Relaxed structures: CdHg2ZnTe4

In CdHg2ZnTe4, every Cd atom was replaced by Be, Mg or Pb. Each began in the structure of CdHg2ZnTe4, and the atoms and the lattice relaxed within its symmetry.

MgHg2ZnTe4 (Pmm2), held on the lattice of CdHg2ZnTe4, relaxed in PBEsol (Quantum ESPRESSO):
{"group": "Pmm2", "cell": {"a": 4.522, "b": 9.075, "c": 6.404}, "sites": [["Hg", "2h", 0.5, 0.2592, 0.5007], ["Mg", "1a", 0, 0, 0.9979], ["Te", "1c", 0.5, 0, 0.7467], ["Te", "1d", 0.5, 0.5, 0.7788], ["Te", "2g", 0, 0.26, 0.2361], ["Zn", "1b", 0, 0.5, 0.003]]}
